Relaxed structures: Mg6S3Te2Se

Biaxial strain was applied to Mg6S3Te2Se in the (0001) plane. Positive strain is tensile. The atoms and the rest of the lattice relaxed, so that the only stress is the imposed one.

Mg6S3Te2Se (P31m), -0.5% biaxial strain in the (0001) plane, relaxed in PBE:
{"group": "P31m", "cell": {"a": 7.349, "c": 6.926}, "sites": [["Mg", "1a", 0, 0, 0.5049], ["Mg", "2b", "1/3", "2/3", 0.536], ["Mg", "3c", 0, 0.3147, 0.9748], ["S", "3c", 0, 0.3273, 0.6195], ["Se", "1a", 0, 0, 0.1271], ["Te", "2b", "1/3", "2/3", 0.1291]]}

Mg6S3Te2Se (P31m), +0.5% biaxial strain in the (0001) plane, relaxed in PBE:
{"group": "P31m", "cell": {"a": 7.423, "c": 6.865}, "sites": [["Mg", "1a", 0, 0, 0.507], ["Mg", "2b", "1/3", "2/3", 0.5383], ["Mg", "3c", 0, 0.3147, 0.9763], ["S", "3c", 0, 0.3273, 0.6178], ["Se", "1a", 0, 0, 0.1253], ["Te", "2b", "1/3", "2/3", 0.1268]]}

Mg6S3Te2Se (P31m), +1% biaxial strain in the (0001) plane, relaxed in PBE:
{"group": "P31m", "cell": {"a": 7.46, "c": 6.833}, "sites": [["Mg", "1a", 0, 0, 0.5081], ["Mg", "2b", "1/3", "2/3", 0.5395], ["Mg", "3c", 0, 0.3147, 0.977], ["S", "3c", 0, 0.3274, 0.617], ["Se", "1a", 0, 0, 0.1244], ["Te", "2b", "1/3", "2/3", 0.1257]]}

Mg6S3Te2Se (P31m), +1% biaxial strain in the (0001) plane, other dimensions held, relaxed in PBE:
{"group": "P31m", "cell": {"a": 7.46, "c": 6.896}, "sites": [["Mg", "1a", 0, 0, 0.507], ["Mg", "2b", "1/3", "2/3", 0.5377], ["Mg", "3c", 0, 0.3147, 0.9765], ["S", "3c", 0, 0.3274, 0.6183], ["Se", "1a", 0, 0, 0.125], ["Te", "2b", "1/3", "2/3", 0.1264]]}
